Relaxed structures: Pb2CuWO6

In Pb2CuWO6, every O atom was replaced by S or Se. Each began in the structure of Pb2CuWO6, and the atoms and the lattice relaxed within its symmetry.

Pb2CuWO6 (I4/m), unstable to distortion according to a learned potential, relaxed in PBEsol (Quantum ESPRESSO):
{"group": "I4/m", "cell": {"a": 5.322, "c": 8.888}, "sites": [["Cu", "2b", 0, 0, 0.5], ["O", "4e", 0, 0, 0.2194], ["O", "8h", 0.1917, 0.6944, 0], ["Pb", "4d", 0, 0.5, 0.25], ["W", "2a", 0, 0, 0]]}
